Computed properties of YSc6GaN8 (C2/m)

This crystal was built from YSc6InN8 (C2/m; itself made from YSc3N4 by substitution) by replacing In by Ga.

The geometry is from PBE (VASP, 520 eV cutoff) under symmetry constraints. Single-point runs followed with r2SCAN+rVV10 (VASP). Values from the machine-learned potential PET-OMat-S follow a separate relaxation.

Computing times, on virtual CPUs of a shared server
Method | k-points | One run
PBE (VASP) | 6×6×3 | 5.5 min on 2 CPUs
r2SCAN+rVV10 (VASP) | 6×6×3 | 5.7 min on 6 CPUs
PET-OMat-S | n/a | under 1 s on 1 CPU
One run is the wall time to compute the 16-atom cell from scratch, at fixed geometry with those k-points, plus any analysis of its bands, orbitals and charges, which differs between methods.

The crystal is monoclinic (C2/m). Its primitive cell in extended XYZ format, in Å:
16
Lattice="5.1008 -2.2911 0.051 5.1008 2.2911 0.051 -4.0448 0 8.0315" pbc="T T T"
N 5.101 0 0.051
N 4.071 0 7.098
N 7.109 0 6.233
N 0.072 0 5.091
N 3.078 0 4.067
N 6.085 0 3.042
N -0.952 0 1.901
N 2.086 0 1.035
Sc -0.978 0 7.096
Sc 2.036 0 6.131
Sc 5.114 0 5.141
Sc 1.043 0 2.992
Sc 4.121 0 2.003
Sc 7.135 0 1.038
Y -2.022 0 4.016
Ga 0 0 0

Y has 6 N at 2.29 to 2.37 Å; Sc has 6 N at 2.18 to 2.32 Å; Ga has 6 N at 2.13 to 2.33 Å.

At 0 K, PET-OMat-S finds it unstable, with imaginary vibration at the zone centre (down to 79i cm⁻¹).

Property | Method and value
Band gap (eV) | PBE gives 0.32, r2SCAN+rVV10 gives 0.69
Formation energy (eV/atom) | PBE gives −1.600, PET-OMat-S gives −1.659
Volume per atom (Å³) | PBE gives 11.79, PET-OMat-S gives 11.79
Bulk modulus (GPa) | PET-OMat-S gives 185
Harmonic-mean electron mass (m_e) | PBE gives 0.238
Harmonic-mean hole mass (m_e) | PBE gives 0.36

In PBE the gap is direct; the valence edge is mainly N p; the conduction edge is mainly Sc d.